Cubic Mg4Hf4Cu3AgZn4 from first principles

Mg4Hf4Cu3AgZn4 was derived from MgHfCuZn (F-43m) by replacing 25% of the Cu by Ag in an ordered pattern.

How was it computed?
VASP relaxed the cell in r2SCAN, with PBE PAW potentials (Mg, Cu, Zn, Ag, Hf_pv), a 500 eV cutoff, Gaussian smearing of 0.1 eV. A copy was also relaxed with the machine-learned potential PET-OMat-S.

Computing times, on virtual CPUs of a shared Intel Xeon server
Method | k-points | One run
r2SCAN (VASP) | 5×5×5 | not given
r2SCAN (GPAW) | 5×5×5 | 23 min on 8 CPUs
PET-OMat-S | n/a | under 1 s on 1 CPU
One run is the wall time to compute the 16-atom cell from scratch, at fixed geometry with those k-points, plus any analysis of its bands, orbitals and charges, which differs between methods.

In a related crystal, the density of states within 0.4 eV of E_F still moved on a denser k-mesh. The density of states is a broadened average over interpolated bands, and can be 20% or more from the value at the Fermi level itself.

What does the calculation predict?
Property | r2SCAN | PET-OMat-S
Formation energy (eV/atom) | −0.147 | −0.152
Volume per atom (Å³) | 16.65 | 17.04
Bulk modulus (GPa) | n/a | 94
Density of states within 0.4 eV of E_F (states/eV per atom) | 0.36 | n/a

It has no band gap in r2SCAN.

What is known of its stability?
At 0 K, PET-OMat-S finds no imaginary vibration at the zone centre.

Where are the atoms?
data_Mg4Hf4Cu3AgZn4
_symmetry_space_group_name_H-M 'P-43m'
_symmetry_Int_Tables_number 215
_cell_length_a 6.435
_cell_length_b 6.435
_cell_length_c 6.435
_cell_angle_alpha 90
_cell_angle_beta 90
_cell_angle_gamma 90
loop_
_atom_site_label
_atom_site_fract_x
_atom_site_fract_y
_atom_site_fract_z
Mg1 0.2485 0.2485 0.2485
Ag1 0.5 0.5 0.5
Cu1 0 0 0.5
Zn1 0 0 0
Zn2 0 0.5 0.5
Hf1 0.2435 0.2435 0.7565